Computed properties of CaCdBi4O12 (Pm)

CaCdBi4O12 was modelled from CaBi2O6 (Pmn21) by replacing 50% of the Ca by Cd in an ordered pattern.

Structure relaxed by r2SCAN in our DFT code. Also run on that structure: the hybrid HSE06@PBE (GPAW). Relaxed separately: PBEsol (our DFT code).

Computing times, on virtual CPUs of a shared Intel Xeon (Granite Rapids) server
Method | k-points | One run
r2SCAN (our DFT code) | 3×4×4 | 2.1 min on 1 CPU
PBEsol (our DFT code) | 3×4×4 | 64 s on 1 CPU
mBJ (VASP) | 3×4×4 | not given
HSE06@PBE (GPAW) | 2×2×2 | not given
One run is the wall time to compute the 18-atom cell from scratch, at fixed geometry with those k-points, plus any analysis of its bands, orbitals and charges, which differs between methods.

Spin-orbit coupling is left out of the properties listed below, though the crystal holds Bi.

data_CaCdBi4O12
_symmetry_space_group_name_H-M 'Pm'
_symmetry_Int_Tables_number 6
_cell_length_a 5.556
_cell_length_b 8.004
_cell_length_c 5.77
_cell_angle_alpha 90
_cell_angle_beta 90.33
_cell_angle_gamma 90
loop_
_atom_site_label
_atom_site_fract_x
_atom_site_fract_y
_atom_site_fract_z
O1 0.3178 0.3149 0.9343
O2 0.8171 0.1916 0.0631
O3 0.2003 0.2999 0.4578
O4 0.7094 0.187 0.5335
O5 0.8662 0.5 0.7795
O6 0.3799 0 0.2135
O7 0.5991 0.5 0.3086
O8 0.1025 0 0.7155
Cd1 0.4733 0.5 0.6831
Ca1 0.9834 0 0.3215
Bi1 0.4984 0.2509 0.2408
Bi2 0.9943 0.2502 0.7597

Property | Method and value
Band gap (eV) | r2SCAN gives 0.54, HSE06@PBE gives 1.04, PBEsol gives 0.36
Formation energy (eV/atom) | r2SCAN gives −1.132, PBEsol gives −1.067
Volume per atom (Å³) | r2SCAN gives 14.25, PBEsol gives 14.32
Harmonic-mean electron mass (m_e) | r2SCAN gives 0.555, PBEsol gives 0.556

In r2SCAN the gap is direct; the valence edge is mainly O p; the conduction edge is mainly O p.

At 0 K, r2SCAN finds no imaginary vibration at the zone centre, though PBEsol finds it unstable against strain.